VRe7 (P4/mmm)

VRe7 was built from VW7 (P4/mmm) by replacing W by Re.

Method
r2SCAN: meta-GGA DFT (our DFT code), gave the structure
HSE06: hybrid DFT (our DFT code), relaxed for itself
PBEsol: plane-wave DFT (our DFT code), relaxed for itself
PET-OMat-S: machine-learned potential, relaxed for itself

Computing times, on virtual CPUs of a shared AMD EPYC server
Method | k-points | One run
r2SCAN (our DFT code) | 8×8×6 | 44 s on 1 CPU
PBEsol (our DFT code) | 8×8×6 | 32 s on 1 CPU
TPSS (VASP) | 8×8×6 | not given
OFR2 (VASP) | 8×8×6 | not given
HSE06 (our DFT code) | 7×7×5 | 70 s on 4 CPUs
HSE12 (our DFT code) | 7×7×5 | 53 s on 4 CPUs
PET-OMat-S | n/a | under 1 s on 1 CPU
One run is the wall time to compute the 8-atom cell from scratch, at fixed geometry with those k-points, plus any analysis of its bands, orbitals and charges, which differs between methods.

A machine-learned potential finds that this structure, once disturbed, distorts and gains at least 68 meV per atom. HSE06 tends to make a metal's bands too wide and its moments too large, so a GGA is often nearer to measurement. The density of states is a broadened average over interpolated bands, and can be 20% or more from the value at the Fermi level itself.

Structure
data_VRe7
_symmetry_space_group_name_H-M 'P4/mmm'
_symmetry_Int_Tables_number 123
_cell_length_a 4.331
_cell_length_b 4.331
_cell_length_c 6.22
_cell_angle_alpha 90
_cell_angle_beta 90
_cell_angle_gamma 90
loop_
_atom_site_label
_atom_site_fract_x
_atom_site_fract_y
_atom_site_fract_z
V1 0 0 0
Re1 0 0 0.5
Re2 0.5 0.5 0
Re3 0.5 0.5 0.5
Re4 0 0.5 0.2388

Properties
Property | r2SCAN | HSE06 | PBEsol | PET-OMat-S
Formation energy (eV/atom) | 0.060 | 0.021 | 0.124 | 0.123
Volume per atom (Å³) | 14.59 | 14.43 | 14.42 | 14.93
Bulk modulus (GPa) | 363 | 380 | 366 | 322
Density of states at E_F (states/eV per atom) | 0.82 | 0.57 | 0.90 | n/a
Shear modulus (GPa) | 147 | 176 | 128 | 99
Debye temperature from elasticity (K) | 377 | 410 | 352 | 312

It has no band gap in r2SCAN, and the states at the Fermi level are mainly Re d. It has none in HSE06 or HSE12 either.

Stability
At 0 K, PBEsol finds no imaginary vibration at the zone centre, though HSE06 finds it unstable, with imaginary vibration at the zone centre (down to 47i cm⁻¹). In r2SCAN it is unstable against its elements.